Relaxed structures: Hf4Ru3Co

Biaxial strain was applied to Hf4Ru3Co in the (001) plane. Positive strain is tensile. Indices refer to the conventional cell of the ordered crystal (Pmmm). On the cubic axes of the simpler crystal in which Ru and Co aren't told apart, (001) is of the type {110}. The atoms and the rest of the lattice relaxed, so that the only stress is the imposed one.

Hf4Ru3Co (Pmmm), -1% biaxial strain in the (001) plane, spin-polarized, relaxed in PBEsol (VASP):
{"group": "Pmmm", "cell": {"a": 3.155, "b": 4.456, "c": 9.07}, "sites": [["Co", "1h", 0.5, 0.5, 0.5], ["Hf", "1a", 0, 0, 0], ["Hf", "1c", 0, 0, 0.5], ["Hf", "2r", 0, 0.5, 0.2545], ["Ru", "1f", 0.5, 0.5, 0], ["Ru", "2s", 0.5, 0, 0.2518]]}

Hf4Ru3Co (Pmmm), -0.5% biaxial strain in the (001) plane, spin-polarized, relaxed in PBEsol (VASP):
{"group": "Pmmm", "cell": {"a": 3.171, "b": 4.479, "c": 9.03}, "sites": [["Co", "1h", 0.5, 0.5, 0.5], ["Hf", "1a", 0, 0, 0], ["Hf", "1c", 0, 0, 0.5], ["Hf", "2r", 0, 0.5, 0.2546], ["Ru", "1f", 0.5, 0.5, 0], ["Ru", "2s", 0.5, 0, 0.2518]]}

Hf4Ru3Co (Pmmm), +0.5% biaxial strain in the (001) plane, spin-polarized, relaxed in PBEsol (VASP):
{"group": "Pmmm", "cell": {"a": 3.202, "b": 4.524, "c": 8.945}, "sites": [["Co", "1h", 0.5, 0.5, 0.5], ["Hf", "1a", 0, 0, 0], ["Hf", "1c", 0, 0, 0.5], ["Hf", "2r", 0, 0.5, 0.2549], ["Ru", "1f", 0.5, 0.5, 0], ["Ru", "2s", 0.5, 0, 0.2519]]}

Hf4Ru3Co (Pmmm), +1% biaxial strain in the (001) plane, spin-polarized, relaxed in PBEsol (VASP):
{"group": "Pmmm", "cell": {"a": 3.218, "b": 4.547, "c": 8.9}, "sites": [["Co", "1h", 0.5, 0.5, 0.5], ["Hf", "1a", 0, 0, 0], ["Hf", "1c", 0, 0, 0.5], ["Hf", "2r", 0, 0.5, 0.2551], ["Ru", "1f", 0.5, 0.5, 0], ["Ru", "2s", 0.5, 0, 0.2519]]}

Hf4Ru3Co (Pmmm), +1% biaxial strain in the (001) plane, other dimensions held, spin-polarized, relaxed in PBEsol (VASP):
{"group": "Pmmm", "cell": {"a": 3.218, "b": 4.547, "c": 8.987}, "sites": [["Co", "1h", 0.5, 0.5, 0.5], ["Hf", "1a", 0, 0, 0], ["Hf", "1c", 0, 0, 0.5], ["Hf", "2r", 0, 0.5, 0.2546], ["Ru", "1f", 0.5, 0.5, 0], ["Ru", "2s", 0.5, 0, 0.2518]]}
